Relaxed structures: K3Bi

In K3Bi, every Bi atom was replaced by As or Sb. Each began in the structure of K3Bi, and the atoms and the lattice relaxed within its symmetry.

K3As (Fm-3m), unstable to distortion according to a learned potential, relaxed in PBEsol (GPAW):
{"group": "Fm-3m", "cell": {"a": 8.017}, "sites": [["As", "4a", 0, 0, 0], ["K", "4b", 0, 0, 0.5], ["K", "8c", 0.25, 0.25, 0.25]]}

K3Sb (Fm-3m), relaxed in PBEsol (GPAW):
{"group": "Fm-3m", "cell": {"a": 8.37}, "sites": [["K", "4b", 0, 0, 0.5], ["K", "8c", 0.25, 0.25, 0.25], ["Sb", "4a", 0, 0, 0]]}

K3Sb (Fm-3m), held on the lattice of K3Bi, relaxed in PBEsol (GPAW):
{"group": "Fm-3m", "cell": {"a": 8.534}, "sites": [["K", "4b", 0, 0, 0.5], ["K", "8c", 0.25, 0.25, 0.25], ["Sb", "4a", 0, 0, 0]]}
